Computed properties of Ca2SrCuO4 (Cmmm)

Ca2SrCuO4 was built from CaCuO2 (P4/mmm) by replacing 50% of the Cu by Cd in an ordered pattern, then replacing Cd by Sr.

VASP relaxed the cell in r2SCAN, with PBE PAW potentials (O, Ca_sv, Cu, Sr_sv), a 520 eV cutoff, Gaussian smearing of 0.1 eV. That geometry also served for TM (VASP). A copy was also relaxed with PBEsol (VASP) and the machine-learned potential SevenNet-l3i5.

Computing times, on virtual CPUs of a shared AMD EPYC server
Method | k-points | One run
r2SCAN (VASP) | 8×8×10 | not given
PBEsol (VASP) | 8×8×10 | not given
TPSS (VASP) | 8×8×10 | not given
TM (VASP) | 8×8×10 | not given
SevenNet-l3i5 | n/a | under 1 s on 1 CPU
PBEsol+DMFT (w2dynamics) | 8×8×8 | 9.5 min on 8 CPUs
One run is the wall time to compute the 8-atom cell from scratch, at fixed geometry with those k-points, plus any analysis of its bands, orbitals and charges, which differs between methods. DMFT's k-points and times are for primitive cells, which can have fewer atoms, and one run covers its bands and all the iterations of its loop.

A machine-learned potential finds that this structure, once disturbed, distorts and gains at least 211 meV per atom. Optical values are for the mean permittivity over polarisations, from direct transitions, broadened by 0.1 eV or more, and lack excitons, local fields and phonons. They have a k-mesh of their own (12×12×14), which can leave them a few per cent off. Free electrons have Gaussian fillings of 0.2 eV here, and an assumed damping of 0.1 eV. In tests on transparent crystals, the index at 589 nm was typically 11% too high in PBEsol and 6% too high in r2SCAN. In tests on known metals, the reflectance of orange or red light was typically 5 points off, but up to 30 in coloured ones such as copper and gold. In tests on known crystals, the index and extinction at 193 nm were typically 0.1 off, and at times 0.6. TM is Tao and Mo's meta-GGA, which comes from an expansion of the density matrix. The density of states is a broadened average over interpolated bands, and can be 20% or more from the value at the Fermi level itself.

{"space_group": "Cmmm (No. 65)", "abc_angstrom": [6.28, 8.136, 4.506], "angles": [90, 90, 90], "sites": [["O", "4j", 0, 0.2808, 0.5], ["O", "2a", 0, 0, 0], ["O", "2b", 0, 0.5, 0], ["Ca", "4e", 0.25, 0.25, 0], ["Sr", "2d", 0, 0, 0.5], ["Cu", "2c", 0, 0.5, 0.5]]}

Property | r2SCAN | PBEsol | SevenNet-l3i5 | TM
Formation energy (eV/atom) | −2.210 | −2.071 | −1.981 | n/a
Volume per atom (Å³) | 14.39 | 14.16 | 14.74 | n/a
Reflectance at 589 nm (%) | 7.3 | 10.7 | n/a | 9.9
Refractive index at 589 nm | 1.73 | 1.97 | n/a | 1.91
Extinction coefficient at 193 nm | 0.82 | 1.04 | n/a | 1.05
Density of states at E_F (states/eV per atom) | 0.09 | 0.09 | n/a | 0.09

It has no band gap in r2SCAN, and the states at the Fermi level are mainly Cu d and O p. Dynamical mean-field theory (PBEsol+DMFT in w2dynamics; U = 9.4 eV and J = 0.98 eV on Cu d; a static U of 8 eV on O p) describes the paramagnet at 600 K. Such results depend on U and J, and some true Mott insulators stay metals. The paramagnet is a Fermi liquid. It has a mass enhancement of 1.2 and no large unscreened d moment.

At 0 K, SevenNet-l3i5 finds it unstable, with imaginary vibration at the zone centre (down to 174i cm⁻¹).